Relaxed structures: Ag2S3

In Ag2S3, every Ag atom was replaced by Na or Cu. Each began in the structure of Ag2S3, and the atoms and the lattice relaxed within its symmetry.

Ag2S3 (Fdd2), relaxed in r2SCAN:
{"group": "Fdd2", "cell": {"a": 12.288, "b": 16.587, "c": 4.636}, "sites": [["Ag", "16b", 0.0416, 0.2073, 0.9914], ["S", "8a", 0, 0, 0.2856], ["S", "16b", 0.1082, 0.0607, 0.0157]]}

Ag2S3 (Fdd2), relaxed in HSE06 (doubtful: it relaxed to a cell whose proportions differ from the given one's by over 8%):
{"group": "Fdd2", "cell": {"a": 12.149, "b": 16.562, "c": 5.08}, "sites": [["Ag", "16b", 0.039, 0.294, 0.4954], ["S", "8a", 0, 0, 0.7394], ["S", "16b", 0.111, 0.4422, 0.485]]}

Na2S3 (Fdd2), relaxed in PBEsol:
{"group": "Fdd2", "cell": {"a": 10.457, "b": 21.576, "c": 4.388}, "sites": [["Na", "16b", 0.0978, 0.1877, 0.0159], ["S", "8a", 0, 0, 0.2808], ["S", "16b", 0.1083, 0.0571, 0.9936]]}

Na2S3 (Fdd2), relaxed in HSE06:
{"group": "Fdd2", "cell": {"a": 10.486, "b": 21.218, "c": 4.827}, "sites": [["Na", "16b", 0.1072, 0.189, 0.9968], ["S", "8a", 0, 0, 0.2766], ["S", "16b", 0.1114, 0.0547, 0.0148]]}

Cu2S3 (Fdd2), unstable to distortion according to a learned potential, relaxed in PBEsol:
{"group": "Fdd2", "cell": {"a": 10.086, "b": 15.183, "c": 4.553}, "sites": [["Cu", "16b", 0.0999, 0.3046, 0.5611], ["S", "8a", 0, 0, 0.6397], ["S", "16b", 0.1108, 0.1974, 0.2191]]}

Cu2S3 (Fdd2), held on the lattice of Ag2S3, relaxed in r2SCAN:
{"group": "Fdd2", "cell": {"a": 12.284, "b": 16.589, "c": 4.635}, "sites": [["Cu", "16b", 0.0183, 0.2778, 0.4849], ["S", "8a", 0, 0, 0.7344], ["S", "16b", 0.1218, 0.4459, 0.498]]}

Cu2S3 (Fdd2), held on the lattice of Ag2S3, relaxed in PBEsol:
{"group": "Fdd2", "cell": {"a": 12.041, "b": 16.386, "c": 4.503}, "sites": [["Cu", "16b", 0.0242, 0.2809, 0.4925], ["S", "8a", 0, 0, 0.721], ["S", "16b", 0.121, 0.443, 0.4971]]}

Cu2S3 (Fdd2), held on the lattice of Ag2S3, relaxed in HSE06 (doubtful: it relaxed to a cell whose proportions differ from the given one's by over 8%):
{"group": "Fdd2", "cell": {"a": 12.144, "b": 16.559, "c": 5.094}, "sites": [["Cu", "16b", 0.018, 0.277, 0.4804], ["S", "8a", 0, 0, 0.7579], ["S", "16b", 0.1239, 0.4475, 0.4907]]}
